Relaxed structures: Zr5C2N3

The amount of P in Zr5C2N3 was varied, by putting it in place of one C atom in cells of 30 and 20 atoms. In each cell the atoms and the lattice relaxed.

P substituting for C in Zr5C2N3 (R-3m), 16.7% P, relaxed in PBE (Quantum ESPRESSO):
30
Lattice="4.9797 2.875 -0.0037 -4.9769 2.8702 0.0019 -1.6675 -0.9627 13.4939" pbc="T T T"
N -0.001 0.007 0.049
N -1.652 2.868 0.049
N 1.655 2.87 0.046
Zr -3.321 1.912 1.435
Zr -0.002 1.913 1.382
Zr 3.317 1.915 1.432
C -1.661 0.956 2.725
C -3.318 3.827 2.728
C 0 3.83 2.726
Zr -0.004 0.006 4.044
Zr -1.655 2.865 4.044
Zr 1.659 2.872 4.042
N -3.321 1.911 5.433
N -0.003 1.913 5.429
N 3.317 1.915 5.429
Zr 1.655 0.957 6.689
Zr -0.002 3.826 6.689
Zr -1.664 0.954 6.757
N -0.014 0.003 7.985
N -1.663 2.859 7.985
N 1.666 2.877 7.984
Zr -3.447 1.979 9.362
Zr 0.118 1.983 9.359
Zr -1.665 4.642 9.36
P -1.665 0.953 10.775
C 1.654 0.955 10.797
C -0.004 3.827 10.797
Zr -4.864 2.802 12.203
Zr 1.539 2.803 12.203
Zr -1.661 3.004 12.201

P substituting for C in Zr5C2N3 (R-3m), 25% P, relaxed in PBE (Quantum ESPRESSO):
20
Lattice="-3.3073 0 0 1.6537 2.8642 0 -1.6537 -0.9547 -27.4304" pbc="T T T"
N 0 1.909 -27.139
Zr -1.654 0.955 -25.779
C -3.307 0 -24.434
Zr 0 1.909 -23.135
N -1.654 0.955 -21.75
Zr -3.307 0 -20.449
N 0 1.909 -19.176
Zr -1.654 0.955 -17.8
C -3.307 0 -16.466
Zr 0 1.909 -15.154
N -1.654 0.955 -13.801
Zr -3.307 0 -12.438
C 0 1.909 -11.114
Zr -1.654 0.955 -9.802
N -3.307 0 -8.418
Zr 0 1.909 -7.099
N -1.654 0.955 -5.826
Zr -3.307 0 -4.546
P 0 1.909 -2.745
Zr -1.654 0.955 -0.947

P substituting for C in Zr5C2N3 (R-3m), 25% P, relaxed in r2SCAN (VASP):
20
Lattice="-3.3072 0 0 1.6536 2.8642 0 -1.6536 -0.9547 -27.3871" pbc="T T T"
N 0 1.909 -27.107
Zr -1.654 0.955 -25.746
C -3.307 0 -24.401
Zr 0 1.909 -23.106
N -1.654 0.955 -21.716
Zr -3.307 0 -20.419
N 0 1.909 -19.155
Zr -1.654 0.955 -17.774
C -3.307 0 -16.44
Zr 0 1.909 -15.131
N -1.654 0.955 -13.777
Zr -3.307 0 -12.413
C 0 1.909 -11.09
Zr -1.654 0.955 -9.78
N -3.307 0 -8.393
Zr 0 1.909 -7.076
N -1.654 0.955 -5.814
Zr -3.307 0 -4.527
P 0 1.909 -2.741
Zr -1.654 0.955 -0.957
